Computed properties of Ir3Cu4Al5 (Cmm2)

The starting structure is that of Al2Cu (I4/mcm), with 3/8 of the Al replaced by Ir in one ordered arrangement.

How was it computed?
We optimised the atoms and lattice with plane-wave PBEsol in VASP, keeping the symmetry. For comparison we relaxed it with the machine-learned potential PET-OMat-S.

Computing times, on virtual CPUs of a shared server
Method | k-points | One run
PBEsol (VASP) | 8×8×4 | 2.5 min on 4 CPUs
PET-OMat-S | n/a | under 1 s on 1 CPU
One run is the wall time to compute the 12-atom cell from scratch, at fixed geometry with those k-points, plus any analysis of its bands, orbitals and charges, which differs between methods.

A machine-learned potential finds that this structure, once disturbed, distorts and gains at least 236 meV per atom. The density of states is a broadened average over interpolated bands, and can be 20% or more from the value at the Fermi level itself.

Where are the atoms?
The crystal is orthorhombic (Cmm2). Its primitive cell in extended XYZ format, in Å:
12
Lattice="2.291 -4.0476 0 2.291 4.0476 0 0 0 8.7752" pbc="T T T"
Al 2.291 -1.331 6.726
Al 0 0 5.15
Al 2.291 1.331 6.726
Al 2.291 0 0.74
Al 2.291 0 3.394
Cu 1.145 -2.024 0.059
Cu 1.145 2.024 0.059
Cu 1.145 2.024 4.48
Cu 1.145 -2.024 4.48
Ir 0 0 7.545
Ir 2.291 2.783 2.26
Ir 2.291 -2.783 2.26

What is known of its stability?
At 0 K, PET-OMat-S finds it unstable, with imaginary vibration at the zone centre (down to 72i cm⁻¹).

What does the calculation predict?
Method | Formation energy (eV/atom) | Volume per atom (Å³) | Density of states within 0.4 eV of E_F (states/eV per atom)
PBEsol | −0.159 | 13.56 | 0.39
PET-OMat-S | −0.155 | 14.01 | n/a

It has no band gap in PBEsol, and the states at the Fermi level are mainly Ir d.